Computed properties of Hf4AuCu (C2/m)

The starting structure is that of CuZr2 (I4/mmm), with half of the Cu replaced by Au and Zr replaced by Hf in one ordered arrangement.

Method
Structure relaxed by PBE in the program VASP. Relaxed separately: the machine-learned potential PET-OMAD-S.

Computing times, on virtual CPUs of a shared server
Method | k-points | One run
PBE (VASP) | 11×11×6 | 8.5 min on 2 CPUs
PET-OMAD-S | n/a | under 1 s on 1 CPU
One run is the wall time to compute the 6-atom cell from scratch, at fixed geometry with those k-points, plus any analysis of its bands, orbitals and charges, which differs between methods.

The density of states is a broadened average over interpolated bands, and can be 20% or more from the value at the Fermi level itself.

Structure
The crystal is monoclinic (C2/m). Its primitive cell in extended XYZ format, in Å:
6
Lattice="0 -3.219 0 -5.9382 1.6095 -0.0424 1.7765 0 -6.1828" pbc="T T T"
Cu 0 0 0
Hf -0.404 -1.61 -5.18
Hf -2.831 0 -4.204
Hf -1.331 -1.61 -2.021
Hf -3.757 0 -1.045
Au 0.888 0 -3.091

Stability
At 0 K, PET-OMAD-S finds no imaginary vibration in a supercell of 12 atoms.

Properties
Property | PBE | PET-OMAD-S
Formation energy (eV/atom) | −0.298 | −0.302
Volume per atom (Å³) | 19.74 | 19.07
Bulk modulus (GPa) | n/a | 126
Density of states at E_F (states/eV per atom) | 0.49 | n/a

It has no band gap in PBE.